Relaxed structures: GaSb

The amount of Ge in GaSb was varied, by putting it in place of one Ga atom in cells of 36, 16 and 8 atoms. In each cell the atoms and the lattice relaxed.

GaSb (P63mc), relaxed in SCAN (GPAW):
{"group": "P6_3mc", "cell": {"a": 4.301, "c": 7.095}, "sites": [["Ga", "2b", "1/3", "2/3", 0.0005], ["Sb", "2b", "1/3", "2/3", 0.3744]]}

Ge substituting for Ga in GaSb (P63mc), 5.56% Ge, relaxed in r2SCAN (VASP):
{"group": "R3m", "cell": {"a": 13.05, "c": 21.35}, "sites": [["Ga", "3a", 0, 0, 0.0554], ["Ga", "3a", 0, 0, 0.3889], ["Ga", "9b", 0.2214, 0.4427, 0.2228], ["Ga", "9b", 0.2217, 0.1109, 0.2225], ["Ga", "9b", 0.2221, 0.111, 0.8891], ["Ga", "18c", 0.0005, 0.3317, 0.0552], ["Ge", "3a", 0, 0, 0.7237], ["Sb", "3a", 0, 0, 0.264], ["Sb", "3a", 0, 0, 0.5966], ["Sb", "3a", 0, 0, 0.93], ["Sb", "9b", 0.2199, 0.4398, 0.4304], ["Sb", "9b", 0.2216, 0.1108, 0.0974], ["Sb", "9b", 0.2217, 0.1108, 0.4307], ["Sb", "18c", 0.0001, 0.334, 0.597]]}

Ge substituting for Ga in GaSb (P63mc), 5.56% Ge, relaxed in PBEsol (VASP):
{"group": "R3m", "cell": {"a": 13.008, "c": 21.233}, "sites": [["Ga", "3a", 0, 0, 0.0554], ["Ga", "3a", 0, 0, 0.3889], ["Ga", "9b", 0.2214, 0.4428, 0.223], ["Ga", "9b", 0.2217, 0.1109, 0.2226], ["Ga", "9b", 0.2221, 0.1111, 0.8891], ["Ga", "18c", 0.0006, 0.3317, 0.0553], ["Ge", "3a", 0, 0, 0.7239], ["Sb", "3a", 0, 0, 0.264], ["Sb", "3a", 0, 0, 0.5966], ["Sb", "3a", 0, 0, 0.9298], ["Sb", "9b", 0.2198, 0.4396, 0.4302], ["Sb", "9b", 0.2215, 0.1107, 0.4307], ["Sb", "9b", 0.2216, 0.1108, 0.0973], ["Sb", "18c", 0.0002, 0.334, 0.597]]}

Ge substituting for Ga in GaSb (P63mc), 5.56% Ge, relaxed in LDA (CP2K):
{"group": "R3m", "cell": {"a": 12.886, "c": 21.047}, "sites": [["Ga", "3a", 0, 0, 0.0554], ["Ga", "3a", 0, 0, 0.3889], ["Ga", "9b", 0.2214, 0.4429, 0.223], ["Ga", "9b", 0.2218, 0.1109, 0.2226], ["Ga", "9b", 0.2221, 0.111, 0.889], ["Ga", "18c", 0.0006, 0.3316, 0.0553], ["Ge", "3a", 0, 0, 0.7239], ["Sb", "3a", 0, 0, 0.264], ["Sb", "3a", 0, 0, 0.5967], ["Sb", "3a", 0, 0, 0.9299], ["Sb", "9b", 0.2198, 0.4396, 0.4302], ["Sb", "9b", 0.2215, 0.1107, 0.4307], ["Sb", "9b", 0.2215, 0.1108, 0.0974], ["Sb", "18c", 0.0002, 0.334, 0.597]]}

Ge substituting for Ga in GaSb (P63mc), 12.5% Ge, relaxed in r2SCAN (VASP):
16
Lattice="-4.3651 0.0109 -7.119 4.3651 0.0109 -7.119 4.3651 -7.5207 0.0116" pbc="T T T"
Sb 4.289 -4.974 -11.577
Sb 2.183 -1.292 -11.571
Ga -0.009 -2.481 -10.659
Ga 2.183 -6.277 -10.635
Sb 6.548 -6.263 -7.994
Sb 2.183 -6.25 -7.97
Sb -0.003 -2.488 -7.998
Sb 4.368 -2.488 -7.998
Ga -0.01 -4.994 -7.126
Ga 4.375 -4.994 -7.126
Ga 2.183 -1.253 -7.125
Ga -2.183 -1.246 -7.115
Sb 4.441 -4.985 -4.458
Sb 2.183 -1.259 -4.449
Ge 2.183 -6.244 -3.598
Ga 0.009 -2.492 -3.54

Ge substituting for Ga in GaSb (P63mc), 12.5% Ge, relaxed in PBEsol (VASP):
16
Lattice="-4.3494 0.0114 -7.084 4.3494 0.0114 -7.084 4.3494 -7.4914 0.0121" pbc="T T T"
Sb 4.265 -4.953 -11.52
Sb 2.175 -1.287 -11.506
Ga 2.175 -6.256 -10.572
Ga -0.013 -2.469 -10.604
Sb 6.524 -6.241 -7.965
Sb -0.007 -2.478 -7.954
Sb 4.356 -2.478 -7.954
Sb 2.175 -6.224 -7.92
Ga -0.016 -4.976 -7.094
Ga 4.365 -4.976 -7.094
Ga -2.175 -1.239 -7.074
Ga 2.175 -1.25 -7.098
Sb 4.433 -4.964 -4.436
Sb 2.175 -1.252 -4.432
Ge 2.175 -6.213 -3.594
Ga 0.013 -2.481 -3.52

Ge substituting for Ga in GaSb (P63mc), 12.5% Ge, relaxed in LDA (CP2K):
16
Lattice="-4.3087 0.0106 -7.0239 4.3087 0.0106 -7.0239 4.3087 -7.4184 0.0112" pbc="T T T"
Sb 4.23 -4.908 -11.423
Sb 2.154 -1.276 -11.41
Ga 2.154 -6.197 -10.486
Ga -0.014 -2.447 -10.514
Sb 2.154 -6.163 -7.859
Sb 6.463 -6.178 -7.896
Sb -0.006 -2.453 -7.887
Sb 4.315 -2.453 -7.887
Ga -0.012 -4.928 -7.034
Ga 4.321 -4.928 -7.034
Ga -2.154 -1.226 -7.015
Ga 2.154 -1.238 -7.037
Sb 4.387 -4.919 -4.399
Sb 2.154 -1.241 -4.395
Ge 2.154 -6.157 -3.558
Ga 0.014 -2.457 -3.49

Ge substituting for Ga in GaSb (P63mc), 25% Ge, relaxed in r2SCAN (VASP):
8
Lattice="4.4126 0 0 -2.2063 3.8214 0 0 0 14.0021" pbc="T T T"
Sb 0 2.548 2.662
Ge 2.206 1.274 3.488
Sb 2.206 1.274 6.156
Ga 0 2.548 6.96
Sb 0 2.548 9.633
Ga 2.206 1.274 10.477
Sb 2.206 1.274 13.158
Ga 0 2.548 13.972

Ge substituting for Ga in GaSb (P63mc), 25% Ge, relaxed in PBEsol (VASP):
8
Lattice="4.3968 0 0 -2.1984 3.8077 0 0 0 13.9103" pbc="T T T"
Sb 0 2.538 2.644
Ge 2.198 1.269 3.467
Sb 2.198 1.269 6.124
Ga 0 2.538 6.911
Sb 0 2.538 9.574
Ga 2.198 1.269 10.405
Sb 2.198 1.269 13.073
Ga 0 2.538 13.872

Ge substituting for Ga in GaSb (P63mc), 25% Ge, relaxed in LDA (ABINIT):
8
Lattice="4.35 0 0 -2.175 3.7673 0 0 0 13.7654" pbc="T T T"
Sb 0 2.512 2.612
Ge 2.175 1.256 3.431
Sb 2.175 1.256 6.063
Ga 0 2.512 6.841
Sb 0 2.512 9.476
Ga 2.175 1.256 10.297
Sb 2.175 1.256 12.937
Ga 0 2.512 13.726

Ge substituting for Ga in GaSb (P63mc), 25% Ge, relaxed in SCAN (GPAW):
8
Lattice="4.3843 0 0 -2.1921 3.7969 0 0 0 13.9651" pbc="T T T"
Sb 0 2.531 2.648
Ge 2.192 1.266 3.48
Sb 2.192 1.266 6.142
Ga 0 2.531 6.949
Sb 0 2.531 9.609
Ga 2.192 1.266 10.452
Sb 2.192 1.266 13.118
Ga 0 2.531 13.933
